Cubic ErCr7O12 from first principles

The starting structure is that of PrFe4Cu3O12 (Im-3), with Pr replaced by Er, Cu replaced by Cr, and Fe replaced by Cr.

Method
VASP relaxed the atoms and the lattice in PBE+U, with PBE PAW potentials (O, Cr_pv, Er_3), a 520 eV cutoff, Gaussian smearing of 0.05 eV, U = 3.7 eV on Cr d and 4×4×4 k-points along the computed cell's own vectors. r2SCAN was run once at that geometry, with no U, from the same starting spins. Its potential for Cr has the 3p shell in the core. The spins are collinear and spin–orbit coupling is left out, so no moment has an orbital part. An atom's moment is the part within a sphere round it, so the atoms' moments needn't add up to the cell's. In a test, such moments on V to Ni lay typically 0.2 to 0.4 μB from measured ordered moments. In a test, a search of spin orders like the one below ended with antiparallel spins for three in four known antiferromagnets, and with parallel ones for seven in eight ferromagnets.

Computing times, on virtual CPUs of a shared Intel Xeon server
Method | k-points | Work | Runs | Total CPU time
PBE+U (VASP) | 4×4×4 | 1 cell of 20 atoms, relaxed | 4 | 88 min
r2SCAN (VASP) | 4×4×4 | 1 cell of 20 atoms, fixed geometry | 1 | 19 min
A total includes any relaxation, mostly from another method's geometry, and further runs for band edges, spin states, other properties or references, whose cells and meshes can differ.

A machine-learned potential finds that the relaxed structure, once disturbed, distorts and gains about 55 meV per atom or more. The 4f electrons of Er are frozen in the core, as in Er³⁺, so no computed moment includes theirs. By Hund's rules the free ion has 9 μB, from spin and orbit together, and a crystal's field can lower that. The PBE+U formation energy is against the pure elements, each relaxed by the same method but with no U on Cr. It includes the fitted corrections of Wang et al. (2021) that the Materials Project uses: −0.687 eV for each O and −1.999 eV for each Cr. In a test on known compounds, such values lay typically 0.05 eV per atom from measured enthalpies, and over 0.18 in one case of ten. It doesn't show whether the crystal is stable against other compounds.

Structure
The crystal is cubic, Im-3 (No. 204), with a = 7.476 Å. These and the sites are of the conventional cell, and the computed one has 20 atoms.

Element | Site | Position | Spin moment in PBE+U, without the 4f electrons of Er (μB) | Spin moment in r2SCAN, without the 4f electrons of Er (μB)
O | 24g | 0, 0.1750, 0.3030 | −0.04 | −0.02
Cr | 8c | 1/4, 1/4, 1/4 | 2.90 | 2.80
Cr | 6b | 0, 0, 1/2 | 3.07 | 3.11
Er | 2a | 0, 0, 0 | 0.03 | 0.03

Results
Property | Method and value
Net spin moment of the 20-atom cell, without the 4f electrons of Er | PBE+U gives 21.00 μB, r2SCAN gives 20.99 μB
Formation energy | PBE+U gives −2.387 eV/atom
Volume | PBE+U gives 10.44 Å³ per atom

In PBE+U the state given has parallel spins, and a gap at the computed k-points. Its spins started with sizes of 4 μB on Cr. The crystal was first relaxed from a start with parallel spins, and two other patterns of signs were then tried at that geometry. The first state is the one given. The nearest other had antiparallel spins that don't cancel, with a net moment of 3.00 μB for this cell, and lay 21 meV per atom of Cr above it. An order that wasn't tried may lie lower. The relaxation kept the symmetry of the atoms and their starting spins. Any distortions of under 0.02 Å were then averaged out.